Crystal record: Gd5Co2In4 (Pbam)

The starting structure is that of Ho5Ni2In4 (Pbam), with Ho replaced by Gd, and Ni replaced by Co.

Method
VASP relaxed the atoms and the lattice in PBE+U, with PBE PAW potentials (Co, In_d, Gd), a 520 eV cutoff, Gaussian smearing of 0.1 eV, U = 6 eV on Gd f and 3×2×7 k-points along the computed cell's own vectors. The spins are collinear and spin–orbit coupling is left out, so no moment has an orbital part. An atom's moment is the part within a sphere round it, so the atoms' moments needn't add up to the cell's. In a test, such moments on V to Ni lay typically 0.2 to 0.4 μB from measured ordered moments. In a test, a search of spin orders like the one below ended with antiparallel spins for three in four known antiferromagnets, and with parallel ones for seven in eight ferromagnets.

Computing times, on virtual CPUs of a shared Intel Xeon server
Method | k-points | Work | Runs | Total CPU time
PBE+U (VASP) | 3×2×7 | 1 cell of 22 atoms, relaxed | 6 | 88 h
A total includes any relaxation, mostly from another method's geometry, and further runs for band edges, spin states, other properties or references, whose cells and meshes can differ.

The PBE+U formation energy is against the pure elements, each relaxed by the same method, and has no fitted corrections. In a test on known compounds, such values lay typically 0.05 eV per atom from measured enthalpies, and over 0.18 in one case of ten. It doesn't show whether the crystal is stable against other compounds.

Results
Net spin moment of the 22-atom cell: PBE+U gives 72.26 μB
Formation energy: PBE+U gives −0.396 eV/atom
Volume: PBE+U gives 24.23 Å³ per atom

In PBE+U the state given has antiparallel spins that don't cancel, and no gap or one of under 0.1 eV. Its spins started with sizes of 2.5 μB on Co and 7 μB on Gd. The crystal was first relaxed from a start with the spin of Gd opposed to those of the 3d metals, and two other patterns of signs were then tried at that geometry. The first state is the one given. The nearest other had antiparallel spins that don't cancel, with a net moment of 42.24 μB for this cell, and lay 6 meV per atom of Co or Gd above it. So small a difference leaves the true order open. The relaxation kept the symmetry of the atoms and their starting spins. Any distortions of under 0.02 Å were then averaged out.

Structure
The crystal is orthorhombic, Pbam (No. 55), with a = 8.063 Å, b = 18.223 Å, c = 3.628 Å. These and the sites are of the conventional cell, and the computed one has 22 atoms.

Element | Site | Position | Spin moment in PBE+U (μB)
Co | 4h | 0.0169, 0.3051, 1/2 | −0.78
In | 4h | 0.2940, 0.0711, 1/2 | −0.01
In | 4h | 0.4356, 0.3472, 1/2 | 0.00
Gd | 2a | 0, 0, 0 | 7.06
Gd | 4g | 0.2473, 0.2227, 0 | 7.00
Gd | 4g | 0.1183, 0.4112, 0 | 7.04